Computed properties of ScAsSe2Te2 (P-6m2)

ScAsSe2Te2 was derived from ScVSe2Te2 (P-6m2; itself made from MoSe2 by substitution) by replacing V by P, then replacing P by As.

Method
We optimised the atoms and lattice with plane-wave PBE+D3(BJ) in VASP, keeping the symmetry.

Computing times, on virtual CPUs of a shared server
Method | k-points | One run
PBE+D3(BJ) (VASP) | 12×12×3 | 4.3 min on 1 CPU
One run is the wall time to compute the 6-atom cell from scratch, at fixed geometry with those k-points, plus any analysis of its bands, orbitals and charges, which differs between methods.

A machine-learned potential finds that this structure, once disturbed, distorts and gains at least 42 meV per atom. The density of states is a broadened average over interpolated bands, and can be 20% or more from the value at the Fermi level itself.

Properties
Property | PBE+D3(BJ)
Formation energy (eV/atom) | −0.502
Volume per atom (Å³) | 24.86
Density of states at E_F (states/eV per atom) | 0.69

It has no band gap in PBE+D3(BJ), and the states at the Fermi level are mainly Te p and Se p. Local-orbital rev-vdW-DF2 in the program CP2K disagrees on the volume per atom, giving 26.72 Å³.

Structure
Hexagonal, P-6m2 (No. 187), with a = 3.769 Å, c = 12.123 Å
Sc 1f (2/3, 1/3, 1/2)
As 1c (1/3, 2/3, 0)
Se 2h (1/3, 2/3, 0.3712)
Te 2i (2/3, 1/3, 0.1577)